Relaxed structures: Ni2AgCu6Sn3

Hydrostatic pressure was applied to Ni2AgCu6Sn3. The atoms and the lattice relaxed at each pressure.

Ni2AgCu6Sn3 (Imm2), relaxed in PBEsol (VASP):
{"group": "Imm2", "cell": {"a": 3.875, "b": 3.876, "c": 22.272}, "sites": [["Ag", "2a", 0, 0, 0.2489], ["Cu", "2a", 0, 0, 0.0817], ["Cu", "2a", 0, 0, 0.4195], ["Cu", "2a", 0, 0, 0.919], ["Cu", "2b", 0, 0.5, 0.1608], ["Cu", "2b", 0, 0.5, 0.5012], ["Cu", "2b", 0, 0.5, 0.8382], ["Ni", "2a", 0, 0, 0.582], ["Ni", "2a", 0, 0, 0.7489], ["Sn", "2b", 0, 0.5, 0.0026], ["Sn", "2b", 0, 0.5, 0.3357], ["Sn", "2b", 0, 0.5, 0.6616]]}

Ni2AgCu6Sn3 (Imm2), at 5 GPa, relaxed in r2SCAN (VASP):
{"group": "Imm2", "cell": {"a": 3.855, "b": 3.858, "c": 22.104}, "sites": [["Ag", "2a", 0, 0, 0.249], ["Cu", "2a", 0, 0, 0.0815], ["Cu", "2a", 0, 0, 0.4195], ["Cu", "2a", 0, 0, 0.9191], ["Cu", "2b", 0, 0.5, 0.1607], ["Cu", "2b", 0, 0.5, 0.501], ["Cu", "2b", 0, 0.5, 0.8386], ["Ni", "2a", 0, 0, 0.5818], ["Ni", "2a", 0, 0, 0.749], ["Sn", "2b", 0, 0.5, 0.0024], ["Sn", "2b", 0, 0.5, 0.3361], ["Sn", "2b", 0, 0.5, 0.6614]]}

Ni2AgCu6Sn3 (Imm2), at 5 GPa, relaxed in PBEsol (VASP):
{"group": "Imm2", "cell": {"a": 3.826, "b": 3.83, "c": 22.085}, "sites": [["Ag", "2b", 0, 0.5, 0.249], ["Cu", "2a", 0, 0, 0.1611], ["Cu", "2a", 0, 0, 0.501], ["Cu", "2a", 0, 0, 0.8381], ["Cu", "2b", 0, 0.5, 0.0817], ["Cu", "2b", 0, 0.5, 0.4194], ["Cu", "2b", 0, 0.5, 0.9189], ["Ni", "2b", 0, 0.5, 0.5819], ["Ni", "2b", 0, 0.5, 0.749], ["Sn", "2a", 0, 0, 0.0023], ["Sn", "2a", 0, 0, 0.3359], ["Sn", "2a", 0, 0, 0.6617]]}

Ni2AgCu6Sn3 (Imm2), at 10 GPa, relaxed in r2SCAN (VASP):
{"group": "Imm2", "cell": {"a": 3.812, "b": 3.815, "c": 21.961}, "sites": [["Ag", "2a", 0, 0, 0.2491], ["Cu", "2a", 0, 0, 0.0816], ["Cu", "2a", 0, 0, 0.4194], ["Cu", "2a", 0, 0, 0.919], ["Cu", "2b", 0, 0.5, 0.1609], ["Cu", "2b", 0, 0.5, 0.5009], ["Cu", "2b", 0, 0.5, 0.8384], ["Ni", "2a", 0, 0, 0.5817], ["Ni", "2a", 0, 0, 0.7491], ["Sn", "2b", 0, 0.5, 0.0023], ["Sn", "2b", 0, 0.5, 0.3362], ["Sn", "2b", 0, 0.5, 0.6615]]}

Ni2AgCu6Sn3 (Imm2), at 10 GPa, relaxed in PBEsol (VASP):
{"group": "Imm2", "cell": {"a": 3.786, "b": 3.79, "c": 21.923}, "sites": [["Ag", "2a", 0, 0, 0.2491], ["Cu", "2a", 0, 0, 0.0816], ["Cu", "2a", 0, 0, 0.4193], ["Cu", "2a", 0, 0, 0.9189], ["Cu", "2b", 0, 0.5, 0.1613], ["Cu", "2b", 0, 0.5, 0.5008], ["Cu", "2b", 0, 0.5, 0.8381], ["Ni", "2a", 0, 0, 0.5819], ["Ni", "2a", 0, 0, 0.7491], ["Sn", "2b", 0, 0.5, 0.0022], ["Sn", "2b", 0, 0.5, 0.336], ["Sn", "2b", 0, 0.5, 0.6617]]}

Ni2AgCu6Sn3 (Imm2), at 20 GPa, relaxed in r2SCAN (VASP):
{"group": "Imm2", "cell": {"a": 3.747, "b": 3.747, "c": 21.669}, "sites": [["Ag", "2b", 0, 0.5, 0.2508], ["Cu", "2a", 0, 0, 0.1618], ["Cu", "2a", 0, 0, 0.4993], ["Cu", "2a", 0, 0, 0.8388], ["Cu", "2b", 0, 0.5, 0.0806], ["Cu", "2b", 0, 0.5, 0.4184], ["Cu", "2b", 0, 0.5, 0.5811], ["Ni", "2b", 0, 0.5, 0.7507], ["Ni", "2b", 0, 0.5, 0.9183], ["Sn", "2a", 0, 0, 0.3384], ["Sn", "2a", 0, 0, 0.6637], ["Sn", "2a", 0, 0, 0.998]]}

Ni2AgCu6Sn3 (Imm2), at 20 GPa, relaxed in PBEsol (VASP):
{"group": "Imm2", "cell": {"a": 3.724, "b": 3.725, "c": 21.631}, "sites": [["Ag", "2a", 0, 0, 0.2492], ["Cu", "2a", 0, 0, 0.0816], ["Cu", "2a", 0, 0, 0.4193], ["Cu", "2a", 0, 0, 0.9188], ["Cu", "2b", 0, 0.5, 0.1615], ["Cu", "2b", 0, 0.5, 0.5006], ["Cu", "2b", 0, 0.5, 0.838], ["Ni", "2a", 0, 0, 0.5818], ["Ni", "2a", 0, 0, 0.7493], ["Sn", "2b", 0, 0.5, 0.002], ["Sn", "2b", 0, 0.5, 0.3361], ["Sn", "2b", 0, 0.5, 0.6618]]}
